Relaxed structures: TaVO5

In TaVO5, every O atom was replaced by S or Se. Each began in the structure of TaVO5, and the atoms and the lattice relaxed within its symmetry.

TaVSe5 (Pm), unstable to distortion according to a learned potential, relaxed in PBEsol (VASP):
{"group": "Pm", "cell": {"a": 4.919, "b": 4.318, "c": 7.74, "beta": 91.23}, "sites": [["Se", "1a", 0.2595, 0, 0.0918], ["Se", "1a", 0.4697, 0, 0.4943], ["Se", "1a", 0.7373, 0, 0.8865], ["Se", "1b", 0.0854, 0.5, 0.7226], ["Se", "1b", 0.9371, 0.5, 0.3127], ["Ta", "1a", 0.7282, 0, 0.2244], ["V", "1a", 0.2828, 0, 0.7678]]}
